Relaxed structures: MoNbS2Se2

In MoNbS2Se2, one Se atom in 8 was replaced by P, Cl or Bi. All runs used one cell of 24 atoms, in which the atoms and the lattice relaxed.

P substituting for Se in MoNbS2Se2 (P-6m2), 1 in 8, relaxed in PBE+D3(BJ) (VASP):
{"group": "P3m1", "cell": {"a": 6.534, "c": 12.335}, "sites": [["Mo", "1a", 0, 0, 0.4995], ["Mo", "3d", 0, 0.5, 0.4986], ["Nb", "1c", "2/3", "1/3", 0.004], ["Nb", "3d", 0.1658, 0.3315, 0.0029], ["P", "1a", 0, 0, 0.1275], ["S", "1c", "2/3", "1/3", 0.3752], ["S", "1c", "2/3", "1/3", 0.6225], ["S", "3d", 0.1659, 0.3318, 0.3751], ["S", "3d", 0.167, 0.3341, 0.6227], ["Se", "1a", 0, 0, 0.8594], ["Se", "3d", 0.5005, 0.0011, 0.1445], ["Se", "3d", 0.5006, 0.0012, 0.8602]]}

Cl substituting for Se in MoNbS2Se2 (P-6m2), 1 in 8, relaxed in PBE+D3(BJ) (VASP):
{"group": "P3m1", "cell": {"a": 6.535, "c": 12.357}, "sites": [["Cl", "1a", 0, 0, 0.128], ["Mo", "1a", 0, 0, 0.5008], ["Mo", "3d", 0, 0.5, 0.5008], ["Nb", "1c", "2/3", "1/3", 0.9996], ["Nb", "3d", 0.1735, 0.3471, 0.9993], ["S", "1c", "2/3", "1/3", 0.3773], ["S", "1c", "2/3", "1/3", 0.6243], ["S", "3d", 0.1666, 0.3332, 0.6244], ["S", "3d", 0.1666, 0.3332, 0.3772], ["Se", "1a", 0, 0, 0.8643], ["Se", "3d", 0.0002, 0.5001, 0.858], ["Se", "3d", 0.5006, 0.0012, 0.1422]]}

Bi substituting for Se in MoNbS2Se2 (P-6m2), 1 in 8, relaxed in PBE+D3(BJ) (VASP):
{"group": "P3m1", "cell": {"a": 6.462, "c": 12.831}, "sites": [["Bi", "1a", 0, 0, 0.1745], ["Mo", "1a", 0, 0, 0.5059], ["Mo", "3d", 0.5004, 0.0008, 0.506], ["Nb", "1c", "2/3", "1/3", 0.9928], ["Nb", "3d", 0.1653, 0.3306, 0.9867], ["S", "1c", "2/3", "1/3", 0.385], ["S", "1c", "2/3", "1/3", 0.626], ["S", "3d", 0.1667, 0.3334, 0.6259], ["S", "3d", 0.1673, 0.3347, 0.3862], ["Se", "1a", 0, 0, 0.8494], ["Se", "3d", 0.0007, 0.5004, 0.8528], ["Se", "3d", 0.5016, 0.0031, 0.1311]]}
